Relaxed structures: Ge5SiN8

One point defect at a time was put into Ge5SiN8: Ge vacancy (4-fold site); O interstitial. The perfect cell has 28 atoms. Its lattice was held, and the atoms relaxed.

A neutral Ge vacancy (4-fold site) in Ge5SiN8 (F-43m), 28-atom cell, relaxed in PBE (VASP):
{"group": "P-4m2", "cell": {"a": 5.816, "c": 8.225}, "sites": [["Ge", "1b", 0.5, 0.5, 0], ["Ge", "4j", 0, 0.2557, 0.123], ["Ge", "4k", 0.2633, 0.5, 0.3693], ["N", "4j", 0, 0.2402, 0.8722], ["N", "4j", 0, 0.306, 0.3572], ["N", "4k", 0.2388, 0.5, 0.1258], ["N", "4k", 0.258, 0.5, 0.6216], ["Si", "2g", 0, 0.5, 0.7449]]}

A neutral O interstitial in Ge5SiN8 (F-43m), 28-atom cell, relaxed in PBE (VASP):
29
Lattice="0 -5.816 0 0 0 5.816 -8.2251 0 0" pbc="T T T"
Ge -7.116 -4.458 0.017
N -7.062 -2.968 1.329
N -7.323 -0.205 1.34
N -2.997 -2.884 1.447
Ge -4.999 -2.788 1.398
Ge -1.024 -0.079 1.403
N -2.985 -0.006 1.545
O -5.885 -4.734 2.609
N -1.007 -4.521 2.881
Ge -2.93 -4.33 2.879
N -4.815 -3.979 2.904
Ge -8.156 -2.99 2.883
N -5.081 -1.476 2.918
Ge -3.009 -1.449 2.91
N -1.046 -1.417 2.892
Si -6.415 -0.391 2.895
N -2.972 -5.811 4.241
N -3.022 -2.896 4.315
N -7.064 -3.009 4.436
Ge -5.043 -2.84 4.398
N -7.267 -0.175 4.431
Ge -1.001 -0.053 4.359
Ge -4.053 -5.798 5.798
N -0.957 -4.45 5.793
N -5.148 -4.276 5.814
Si -1.992 -2.94 5.784
Ge -7.264 -1.586 5.787
N -5.161 -1.511 5.799
N -1.007 -1.486 5.775
